Relaxed structures: MgZr3Pt2PdAl2

Films of MgZr3Pt2PdAl2 with (110) faces were cut to different thicknesses. Each has the bulk's composition, and bare surfaces. Indices refer to the conventional cell of the ordered crystal (Amm2). On the hexagonal axes of the simpler crystal in which Mg and Al aren't told apart, (110) is of the type {10-12}. The in-plane lattice was held at the bulk's, and all atoms relaxed.

The (110) surface of MgZr3Pt2PdAl2 (Amm2), 3.5 Å film, relaxed in r2SCAN:
18
Lattice="7.196 0 0 0 12.9388 0 0 0 16.1568" pbc="T T F"
Mg 3.464 5.892 6.592
Pt 1.726 3.737 6.697
Al 6.276 3.973 6.698
Zr 0.384 10.095 7.102
Al 3.144 10.058 7.51
Pt 1.823 7.846 7.659
Pd 1.852 12.289 7.717
Zr 4.623 12.552 7.682
Zr 0.391 1.724 7.949
Zr 3.989 3.227 8.208
Pd 5.45 5.601 8.44
Zr 1.025 5.337 8.475
Pt 5.421 10.043 8.498
Al 6.742 7.831 8.647
Zr 3.982 7.795 9.055
Al 2.678 0.978 9.458
Pt 5.324 1.214 9.46
Mg 7.062 11.997 9.565

The (110) surface of MgZr3Pt2PdAl2 (Amm2), 3.5 Å film, relaxed in PBEsol:
18
Lattice="7.1713 0 0 0 12.892 0 0 0 16.1568" pbc="T T F"
Mg 3.45 5.875 6.593
Pt 1.734 3.706 6.725
Al 6.271 3.961 6.707
Zr 0.37 10.068 7.109
Al 3.115 10.026 7.533
Pt 1.803 7.818 7.647
Pd 1.85 12.245 7.718
Zr 4.613 12.502 7.674
Zr 0.396 1.703 7.933
Zr 3.981 3.23 8.223
Pd 5.436 5.58 8.439
Zr 1.027 5.323 8.482
Pt 5.388 10.007 8.51
Al 6.7 7.798 8.624
Zr 3.955 7.756 9.047
Al 2.685 0.972 9.45
Pt 5.32 1.227 9.431
Mg 7.036 11.95 9.564

The (110) surface of MgZr3Pt2PdAl2 (Amm2), 5.2 Å film, relaxed in r2SCAN:
27
Lattice="7.196 0 0 0 12.9388 0 0 0 17.8879" pbc="T T F"
Pt 1.612 3.992 6.819
Zr 0.453 9.939 6.807
Al 6.266 4.19 6.933
Mg 3.531 5.982 6.993
Pd 1.99 12.394 7.188
Zr 4.743 12.363 7.401
Zr 0.526 1.789 7.846
Al 6.34 7.526 7.84
Pt 1.74 7.95 7.923
Zr 3.9 3.027 8.31
Pt 5.471 9.957 8.441
Al 2.806 10.382 8.461
Zr 1.136 5.457 8.944
Pd 5.383 5.457 8.944
Mg 0.16 11.926 8.944
Al 2.806 0.532 9.427
Pt 5.471 0.957 9.447
Zr 3.9 7.887 9.578
Pt 1.74 2.964 9.965
Al 6.34 3.388 10.047
Zr 0.526 9.125 10.042
Zr 4.743 11.49 10.487
Pd 1.99 11.459 10.699
Mg 3.531 4.932 10.894
Al 6.266 6.724 10.955
Zr 0.453 0.975 11.081
Pt 1.612 6.922 11.069

The (110) surface of MgZr3Pt2PdAl2 (Amm2), 5.2 Å film, relaxed in PBEsol:
27
Lattice="7.1713 0 0 0 12.892 0 0 0 17.8879" pbc="T T F"
Zr 0.452 9.911 6.822
Pt 1.634 3.938 6.867
Al 6.263 4.162 6.952
Mg 3.505 5.967 7.008
Pd 1.988 12.356 7.201
Zr 4.719 12.331 7.426
Al 6.316 7.49 7.829
Zr 0.504 1.763 7.87
Pt 1.727 7.926 7.933
Zr 3.888 3.019 8.326
Pt 5.456 9.915 8.427
Al 2.801 10.337 8.455
Zr 1.126 5.437 8.944
Pd 5.364 5.437 8.944
Mg 0.15 11.883 8.944
Al 2.801 0.538 9.433
Pt 5.456 0.96 9.461
Zr 3.888 7.856 9.561
Pt 1.727 2.948 9.955
Zr 0.504 9.112 10.018
Al 6.316 3.384 10.059
Zr 4.719 11.436 10.462
Pd 1.988 11.411 10.687
Mg 3.505 4.907 10.88
Al 6.263 6.712 10.936
Pt 1.634 6.936 11.021
Zr 0.452 0.964 11.066

The (110) surface of MgZr3Pt2PdAl2 (Amm2), 6.9 Å film, relaxed in r2SCAN:
36
Lattice="7.196 0 0 0 12.9388 0 0 0 19.619" pbc="T T F"
Pt 1.625 3.977 6.661
Al 6.24 4.115 6.824
Zr 0.475 9.994 6.826
Mg 3.507 6.021 6.904
Pd 1.918 12.453 7.296
Zr 4.684 12.383 7.486
Al 6.427 7.56 7.717
Pt 1.765 7.994 7.938
Zr 0.531 1.894 7.964
Zr 3.789 2.982 8.165
Pt 5.506 10.012 8.414
Al 2.794 10.418 8.581
Pd 5.451 5.513 8.691
Zr 1.163 5.408 8.817
Mg 0.086 11.963 9.073
Pt 5.439 1.08 9.388
Al 2.721 0.453 9.536
Zr 4.036 7.878 9.48
Al 6.319 3.485 10.083
Zr 0.438 8.999 10.139
Pt 1.841 2.859 10.231
Mg 3.684 4.914 10.546
Zr 4.761 11.469 10.802
Pd 1.853 11.365 10.928
Al 6.392 6.459 11.038
Pt 1.908 6.865 11.205
Zr 0.191 0.957 11.454
Zr 4.129 2.045 11.655
Pt 5.363 8.884 11.681
Al 2.829 9.317 11.902
Zr 1.086 4.495 12.133
Pd 5.516 4.424 12.323
Mg 7.105 10.857 12.715
Zr 4.073 6.883 12.793
Al 2.642 12.762 12.795
Pt 5.223 12.901 12.958

The (110) surface of MgZr3Pt2PdAl2 (Amm2), 6.9 Å film, relaxed in PBEsol:
36
Lattice="7.1713 0 0 0 12.892 0 0 0 19.619" pbc="T T F"
Pt 1.638 3.928 6.686
Al 6.231 4.064 6.831
Mg 3.477 6.004 6.914
Zr 0.473 9.975 6.878
Pd 1.922 12.398 7.325
Zr 4.665 12.325 7.517
Al 6.406 7.532 7.747
Zr 0.539 1.866 7.988
Pt 1.751 7.963 7.972
Zr 3.779 2.965 8.176
Pt 5.482 9.966 8.458
Al 2.79 10.366 8.611
Pd 5.428 5.472 8.68
Zr 1.147 5.375 8.813
Mg 0.076 11.926 9.096
Pt 5.415 1.076 9.401
Al 2.715 0.455 9.548
Zr 4.022 7.82 9.479
Al 6.301 3.47 10.071
Zr 0.437 8.996 10.14
Pt 1.829 2.848 10.218
Mg 3.662 4.89 10.523
Zr 4.733 11.441 10.806
Pd 1.843 11.344 10.939
Al 6.376 6.45 11.008
Pt 1.897 6.85 11.161
Zr 0.193 0.959 11.443
Zr 4.125 2.058 11.631
Pt 5.336 8.853 11.647
Al 2.821 9.284 11.872
Zr 1.079 4.491 12.102
Pd 5.507 4.418 12.294
Zr 4.058 6.841 12.741
Mg 7.063 10.813 12.705
Al 2.646 12.752 12.788
Pt 5.224 12.888 12.933
